Relaxed structures: TiWO5

In TiWO5, every Ti atom was replaced by Sn or Hf. Each began in the structure of TiWO5, and the atoms and the lattice relaxed within its symmetry.

SnWO5 (I4mm), held on the lattice of TiWO5, relaxed in PBEsol (VASP):
{"group": "I4mm", "cell": {"a": 5.134, "c": 9.235}, "sites": [["O", "2a", 0, 0, 0.9935], ["O", "8c", 0.2424, 0.2424, 0.7504], ["Sn", "2a", 0, 0, 0.2038], ["W", "2a", 0, 0, 0.801]]}
